Relaxed structures: TiWCN

One point defect at a time was put into TiWCN: Ti vacancy (site 1 of 3); Ti vacancy (site 3 of 3); W vacancy (next to 3 C and 3 N). The perfect cell has 36 atoms. Its lattice was held, and the atoms relaxed.

A neutral Ti vacancy (site 1 of 3) in TiWCN (P3), 36-atom cell, relaxed in r2SCAN:
{"group": "R3", "cell": {"a": 8.89, "c": 17.057}, "sites": [["C", "9b", 0.0684, 0.2064, 0.3319], ["C", "9b", 0.0703, 0.2028, 0.9993], ["C", "9b", 0.0781, 0.2046, 0.6653], ["N", "9b", 0.0787, 0.2097, 0.8346], ["N", "9b", 0.0789, 0.2054, 0.4997], ["N", "9b", 0.0843, 0.2178, 0.1645], ["Ti", "3a", 0, 0, 0.0895], ["Ti", "3a", 0, 0, 0.4142], ["Ti", "3a", 0, 0, 0.5828], ["Ti", "3a", 0, 0, 0.7487], ["Ti", "3a", 0, 0, 0.9175], ["Ti", "9b", 0.0008, 0.3334, 0.418], ["W", "9b", 0.0001, 0.6644, 0.8313], ["W", "9b", 0.0004, 0.3362, 0.92], ["W", "9b", 0.0059, 0.6686, 0.0013]]}

A neutral Ti vacancy (site 1 of 3) in TiWCN (P3), 36-atom cell, relaxed in PBEsol:
{"group": "R3", "cell": {"a": 8.824, "c": 16.979}, "sites": [["C", "9b", 0.057, 0.1968, 0.9977], ["C", "9b", 0.0703, 0.2011, 0.6663], ["C", "9b", 0.0796, 0.206, 0.3324], ["N", "9b", 0.0773, 0.2045, 0.167], ["N", "9b", 0.0776, 0.2084, 0.5007], ["N", "9b", 0.0816, 0.2159, 0.8313], ["Ti", "3a", 0, 0, 0.084], ["Ti", "3a", 0, 0, 0.25], ["Ti", "3a", 0, 0, 0.4158], ["Ti", "3a", 0, 0, 0.5836], ["Ti", "3a", 0, 0, 0.7558], ["Ti", "9b", 0.0008, 0.334, 0.7512], ["W", "9b", 0.0004, 0.6644, 0.4984], ["W", "9b", 0.0004, 0.3347, 0.5859], ["W", "9b", 0.011, 0.6681, 0.6674]]}

A neutral Ti vacancy (site 3 of 3) in TiWCN (P3), 36-atom cell, relaxed in r2SCAN:
{"group": "R3", "cell": {"a": 8.89, "c": 17.057}, "sites": [["C", "9b", 0.0685, 0.8666, 0.0007], ["C", "9b", 0.0706, 0.8716, 0.6643], ["C", "9b", 0.0859, 0.875, 0.3283], ["N", "9b", 0.0773, 0.8755, 0.8338], ["N", "9b", 0.08, 0.8736, 0.168], ["N", "9b", 0.0848, 0.8711, 0.5034], ["Ti", "3a", 0, 0, 0.0857], ["Ti", "3a", 0, 0, 0.7494], ["Ti", "9b", 0.002, 0.6613, 0.0818], ["Ti", "9b", 0.0021, 0.6672, 0.5821], ["W", "3a", 0, 0, 0.2572], ["W", "3a", 0, 0, 0.5812], ["W", "3a", 0, 0, 0.9201], ["W", "9b", 0.0028, 0.3351, 0.5013], ["W", "9b", 0.005, 0.3353, 0.666]]}

A neutral Ti vacancy (site 3 of 3) in TiWCN (P3), 36-atom cell, relaxed in PBEsol:
{"group": "R3", "cell": {"a": 8.824, "c": 16.979}, "sites": [["C", "9b", 0.0663, 0.8655, 0.334], ["C", "9b", 0.0686, 0.87, 0.9978], ["C", "9b", 0.0831, 0.8743, 0.6627], ["N", "9b", 0.0762, 0.8746, 0.167], ["N", "9b", 0.0775, 0.8722, 0.5012], ["N", "9b", 0.0824, 0.8698, 0.8365], ["Ti", "3a", 0, 0, 0.0829], ["Ti", "3a", 0, 0, 0.4191], ["Ti", "9b", 0.0005, 0.6686, 0.2486], ["Ti", "9b", 0.0011, 0.6622, 0.4159], ["W", "3a", 0, 0, 0.2529], ["W", "3a", 0, 0, 0.5884], ["W", "3a", 0, 0, 0.9142], ["W", "9b", 0.0023, 0.3342, 0.8336], ["W", "9b", 0.0048, 0.3357, 0]]}

A neutral W vacancy (next to 3 C and 3 N) in TiWCN (P3), 36-atom cell, relaxed in r2SCAN (doubtful: the cells may differ in a second way, such as a distortion that only some of them made, so their differences needn't come from the stated change):
{"group": "R3", "cell": {"a": 8.89, "c": 17.057}, "sites": [["C", "9b", 0.0585, 0.8601, 0.3325], ["C", "9b", 0.0695, 0.8716, 0.9988], ["C", "9b", 0.1041, 0.8814, 0.6768], ["N", "9b", 0.0744, 0.87, 0.1663], ["N", "9b", 0.0805, 0.877, 0.8333], ["N", "9b", 0.091, 0.8695, 0.4949], ["Ti", "3a", 0, 0, 0.0815], ["Ti", "3a", 0, 0, 0.4222], ["Ti", "3a", 0, 0, 0.7446], ["Ti", "9b", 0.0047, 0.6674, 0.749], ["Ti", "9b", 0.0094, 0.6751, 0.5823], ["W", "3a", 0, 0, 0.2511], ["W", "3a", 0, 0, 0.9179], ["W", "9b", 0.0013, 0.3343, 0.1722], ["W", "9b", 0.0159, 0.3446, 0.9929]]}

A neutral W vacancy (next to 3 C and 3 N) in TiWCN (P3), 36-atom cell, relaxed in PBEsol:
{"group": "R3", "cell": {"a": 8.824, "c": 16.979}, "sites": [["C", "9b", 0.0615, 0.8623, 0.6658], ["C", "9b", 0.0653, 0.8683, 0.3319], ["C", "9b", 0.0931, 0.878, 0.0024], ["N", "9b", 0.0738, 0.8688, 0.5008], ["N", "9b", 0.0788, 0.8764, 0.166], ["N", "9b", 0.0859, 0.8686, 0.8297], ["Ti", "3a", 0, 0, 0.0813], ["Ti", "3a", 0, 0, 0.4164], ["Ti", "3a", 0, 0, 0.7566], ["Ti", "9b", 0.0012, 0.6636, 0.7499], ["Ti", "9b", 0.0014, 0.6603, 0.5825], ["W", "3a", 0, 0, 0.2512], ["W", "3a", 0, 0, 0.5848], ["W", "9b", 0.0003, 0.3317, 0.8342], ["W", "9b", 0.0128, 0.3414, 0.3338]]}
